Relaxed structures: GeSb2Te4

Biaxial strain was applied to a sheet of GeSb2Te4 in its plane. Positive strain is tensile. Only the atoms relaxed in the strained cells.

A sheet of GeSb2Te4, -2% biaxial strain in its plane, relaxed in PBE (GPAW):
7
Lattice="4.1713 0 0 -2.0857 3.6125 0 0 0 24.0239" pbc="T T F"
Te 0 0 6.336
Ge 2.086 1.204 7.774
Te 0 2.408 10.011
Sb 0 0 11.794
Te 2.086 1.204 13.847
Sb 0 2.408 15.909
Te 0 0 17.663

A sheet of GeSb2Te4, -1% biaxial strain in its plane, relaxed in PBE (GPAW):
7
Lattice="4.2139 0 0 -2.1069 3.6493 0 0 0 24.0239" pbc="T T F"
Te 0 0 6.387
Ge 2.107 1.216 7.808
Te 0 2.433 10.029
Sb 0 0 11.794
Te 2.107 1.216 13.83
Sb 0 2.433 15.875
Te 0 0 17.612

A sheet of GeSb2Te4, +1% biaxial strain in its plane, relaxed in PBE (GPAW):
7
Lattice="4.299 0 0 -2.1495 3.7231 0 0 0 24.0239" pbc="T T F"
Te 0 0 6.482
Ge 2.15 1.241 7.871
Te 0 2.482 10.068
Sb 0 0 11.796
Te 2.15 1.241 13.8
Sb 0 2.482 15.808
Te 0 0 17.511

A sheet of GeSb2Te4, +2% biaxial strain in its plane, relaxed in PBE (GPAW):
7
Lattice="4.3416 0 0 -2.1708 3.7599 0 0 0 24.0239" pbc="T T F"
Te 0 0 6.53
Ge 2.171 1.253 7.902
Te 0 2.507 10.088
Sb 0 0 11.796
Te 2.171 1.253 13.784
Sb 0 2.507 15.775
Te 0 0 17.46
